Relaxed structures: In4TeSeS2

One point defect at a time was put into In4TeSeS2: In-on-Se antisite; In vacancy (site 1 of 4); Te vacancy. The perfect cell has 32 atoms. Its lattice was held, and the atoms relaxed.

A neutral In-on-Se antisite in In4TeSeS2 (P3m1), 32-atom cell, spin-polarized, relaxed in PBE+D3(BJ) (VASP):
{"group": "P3m1", "cell": {"a": 8.062, "c": 16.66}, "sites": [["In", "1a", 0, 0, 0.1695], ["In", "1a", 0, 0, 0.335], ["In", "1a", 0, 0, 0.5486], ["In", "1c", "2/3", "1/3", 0.6642], ["In", "1c", "2/3", "1/3", 0.8322], ["In", "3d", 0.0028, 0.5014, 0.1806], ["In", "3d", 0.1622, 0.3244, 0.6653], ["In", "3d", 0.1674, 0.3349, 0.8348], ["In", "3d", 0.5004, 0.0007, 0.3487], ["S", "1a", 0, 0, 0.9006], ["S", "1c", "2/3", "1/3", 0.4138], ["S", "3d", 0.1612, 0.3223, 0.4121], ["S", "3d", 0.5018, 0.0036, 0.9008], ["Se", "3d", 0.0025, 0.5012, 0.5894], ["Te", "1c", "2/3", "1/3", 0.0896], ["Te", "3d", 0.1702, 0.3404, 0.0838]]}

A neutral In vacancy (site 1 of 4) in In4TeSeS2 (P3m1), 32-atom cell, spin-polarized, relaxed in PBE+D3(BJ) (VASP):
31
Lattice="4.0311 6.9821 0 -8.0622 0 0 0 0 16.6601" pbc="T T T"
Te 0.817 2.591 1.087
Te 2.145 5.535 1.336
Te -1.925 5.825 1.26
Te -2.809 1.766 2.731
In -5.677 1.137 2.898
In -3.831 4.557 2.925
In -0.015 4.58 2.899
In -2.356 1.382 5.547
In -6.231 1.224 5.633
In -4.168 4.836 5.672
In -0.207 4.755 5.656
S -0.26 2.369 6.614
S 1.81 6.042 6.592
S -4.279 2.494 6.775
S -2.144 5.925 6.836
Se -6.159 1.186 9.669
Se -2.123 1.165 9.654
Se -0.076 4.649 9.657
Se -4.168 4.663 9.651
In -4.128 2.337 10.939
In -2.123 5.812 10.891
In -0.121 2.327 10.953
In 1.91 5.839 10.973
In -4.092 2.305 13.737
In -2.102 5.772 13.687
In -0.098 2.296 13.751
In 1.941 5.814 13.78
S -6.117 1.113 14.787
S -4.099 4.626 14.847
S -0.094 4.636 14.822
S -2.103 1.155 14.905

A neutral Te vacancy in In4TeSeS2 (P3m1), 32-atom cell, relaxed in PBE+D3(BJ) (VASP):
{"group": "P3m1", "cell": {"a": 8.062, "c": 16.66}, "sites": [["In", "1a", 0, 0, 0.6648], ["In", "1a", 0, 0, 0.8327], ["In", "1b", "1/3", "2/3", 0.1765], ["In", "1b", "1/3", "2/3", 0.3428], ["In", "3d", 0.2835, 0.1417, 0.172], ["In", "3d", 0.3256, 0.1628, 0.3419], ["In", "3d", 0.5001, 0.0002, 0.8348], ["In", "3d", 0.5002, 0.0004, 0.6665], ["S", "1a", 0, 0, 0.415], ["S", "1b", "1/3", "2/3", 0.9004], ["S", "3d", 0.3311, 0.1656, 0.9009], ["S", "3d", 0.5009, 0.0017, 0.4062], ["Se", "1b", "1/3", "2/3", 0.5895], ["Se", "3d", 0.3343, 0.1672, 0.5891], ["Te", "3d", 0.5023, 0.0046, 0.0867]]}
